Relaxed structures: Nb3VN4

One point defect at a time was put into Nb3VN4: N vacancy (site 3 of 4); Nb vacancy (site 3 of 3). The perfect cell has 32 atoms. Its lattice was held, and the atoms relaxed.

Nb3VN4 (P3m1), relaxed in r2SCAN+SOC:
{"group": "P3m1", "cell": {"a": 3.139, "c": 11.686}, "sites": [["N", "1b", "1/3", "2/3", 0.3172], ["N", "1b", "1/3", "2/3", 0.8372], ["N", "1c", "2/3", "1/3", 0.0502], ["N", "1c", "2/3", "1/3", 0.5761], ["Nb", "1b", "1/3", "2/3", 0.4849], ["Nb", "1c", "2/3", "1/3", 0.2243], ["Nb", "1c", "2/3", "1/3", 0.7445], ["V", "1b", "1/3", "2/3", 0.9955]]}

A neutral N vacancy (site 3 of 4) in Nb3VN4 (P3m1), 32-atom cell, relaxed in r2SCAN:
{"group": "P3m1", "cell": {"a": 6.278, "c": 11.688}, "sites": [["N", "1a", 0, 0, 0.1572], ["N", "1c", "2/3", "1/3", 0.4256], ["N", "1c", "2/3", "1/3", 0.9497], ["N", "3d", 0.0076, 0.5038, 0.6873], ["N", "3d", 0.168, 0.336, 0.9515], ["N", "3d", 0.1808, 0.3615, 0.4263], ["N", "3d", 0.5023, 0.0046, 0.1636], ["Nb", "1a", 0, 0, 0.4619], ["Nb", "1c", "2/3", "1/3", 0.2576], ["Nb", "1c", "2/3", "1/3", 0.7742], ["Nb", "3d", 0.1647, 0.3293, 0.256], ["Nb", "3d", 0.1672, 0.3344, 0.7791], ["Nb", "3d", 0.5032, 0.0064, 0.5212], ["V", "1a", 0, 0, 0.9991], ["V", "3d", 0.5009, 0.0018, 0.0054]]}

A neutral N vacancy (site 3 of 4) in Nb3VN4 (P3m1), 32-atom cell, relaxed in PBEsol:
{"group": "P3m1", "cell": {"a": 6.232, "c": 11.64}, "sites": [["N", "1a", 0, 0, 0.1603], ["N", "1c", "2/3", "1/3", 0.4271], ["N", "1c", "2/3", "1/3", 0.9483], ["N", "3d", 0.001, 0.5005, 0.1643], ["N", "3d", 0.1672, 0.3343, 0.9416], ["N", "3d", 0.1676, 0.3352, 0.4261], ["N", "3d", 0.5027, 0.0055, 0.6889], ["Nb", "1a", 0, 0, 0.5117], ["Nb", "1c", "2/3", "1/3", 0.2586], ["Nb", "1c", "2/3", "1/3", 0.7764], ["Nb", "3d", 0.0026, 0.5013, 0.519], ["Nb", "3d", 0.1649, 0.3298, 0.2574], ["Nb", "3d", 0.1652, 0.3303, 0.7671], ["V", "1a", 0, 0, 0.0017], ["V", "3d", 0.0037, 0.5018, 0.0065]]}

A neutral N vacancy (site 3 of 4) in Nb3VN4 (P3m1), 32-atom cell, relaxed in r2SCAN+SOC:
{"group": "P3m1", "cell": {"a": 6.279, "c": 11.686}, "sites": [["N", "1a", 0, 0, 0.1572], ["N", "1c", "2/3", "1/3", 0.4256], ["N", "1c", "2/3", "1/3", 0.9498], ["N", "3d", 0.0076, 0.5038, 0.6874], ["N", "3d", 0.168, 0.336, 0.9515], ["N", "3d", 0.1808, 0.3616, 0.4263], ["N", "3d", 0.5023, 0.0046, 0.1636], ["Nb", "1a", 0, 0, 0.4618], ["Nb", "1c", "2/3", "1/3", 0.2576], ["Nb", "1c", "2/3", "1/3", 0.7743], ["Nb", "3d", 0.1646, 0.3293, 0.2559], ["Nb", "3d", 0.1672, 0.3344, 0.7791], ["Nb", "3d", 0.5032, 0.0064, 0.5212], ["V", "1a", 0, 0, 0.999], ["V", "3d", 0.5009, 0.0017, 0.0054]]}

A neutral Nb vacancy (site 3 of 3) in Nb3VN4 (P3m1), 32-atom cell, relaxed in r2SCAN:
{"group": "P3m1", "cell": {"a": 6.278, "c": 11.688}, "sites": [["N", "1a", 0, 0, 0.4367], ["N", "1a", 0, 0, 0.9524], ["N", "1b", "1/3", "2/3", 0.1598], ["N", "1b", "1/3", "2/3", 0.6877], ["N", "3d", 0.0034, 0.5017, 0.4228], ["N", "3d", 0.3262, 0.1631, 0.1625], ["N", "3d", 0.3384, 0.1692, 0.6889], ["N", "3d", 0.5059, 0.0117, 0.9399], ["Nb", "1a", 0, 0, 0.2664], ["Nb", "1b", "1/3", "2/3", 0.5178], ["Nb", "3d", 0.344, 0.172, 0.5183], ["Nb", "3d", 0.5005, 0.001, 0.2552], ["Nb", "3d", 0.5045, 0.009, 0.7663], ["V", "1b", "1/3", "2/3", 0.0011], ["V", "3d", 0.3239, 0.162, 0.0072]]}

A neutral Nb vacancy (site 3 of 3) in Nb3VN4 (P3m1), 32-atom cell, relaxed in PBEsol:
{"group": "P3m1", "cell": {"a": 6.232, "c": 11.64}, "sites": [["N", "1a", 0, 0, 0.4364], ["N", "1a", 0, 0, 0.9501], ["N", "1b", "1/3", "2/3", 0.1602], ["N", "1b", "1/3", "2/3", 0.6864], ["N", "3d", 0.0023, 0.5011, 0.4232], ["N", "3d", 0.3244, 0.1622, 0.1638], ["N", "3d", 0.3375, 0.1687, 0.6885], ["N", "3d", 0.5058, 0.0117, 0.94], ["Nb", "1a", 0, 0, 0.2662], ["Nb", "1b", "1/3", "2/3", 0.5168], ["Nb", "3d", 0.3427, 0.1713, 0.5183], ["Nb", "3d", 0.5004, 0.0008, 0.2549], ["Nb", "3d", 0.5037, 0.0074, 0.7668], ["V", "1b", "1/3", "2/3", 0.0007], ["V", "3d", 0.3246, 0.1623, 0.0073]]}

A neutral Nb vacancy (site 3 of 3) in Nb3VN4 (P3m1), 32-atom cell, relaxed in r2SCAN+SOC:
{"group": "P3m1", "cell": {"a": 6.279, "c": 11.686}, "sites": [["N", "1b", "1/3", "2/3", 0.4365], ["N", "1b", "1/3", "2/3", 0.9522], ["N", "1c", "2/3", "1/3", 0.1598], ["N", "1c", "2/3", "1/3", 0.6878], ["N", "3d", 0.1641, 0.3282, 0.6889], ["N", "3d", 0.1702, 0.3404, 0.1626], ["N", "3d", 0.3217, 0.1609, 0.9401], ["N", "3d", 0.3368, 0.1684, 0.4229], ["Nb", "1b", "1/3", "2/3", 0.2661], ["Nb", "1c", "2/3", "1/3", 0.518], ["Nb", "3d", 0.1614, 0.3228, 0.5181], ["Nb", "3d", 0.3242, 0.1621, 0.7664], ["Nb", "3d", 0.3325, 0.1662, 0.2552], ["V", "1c", "2/3", "1/3", 0.0012], ["V", "3d", 0.1714, 0.3428, 0.007]]}
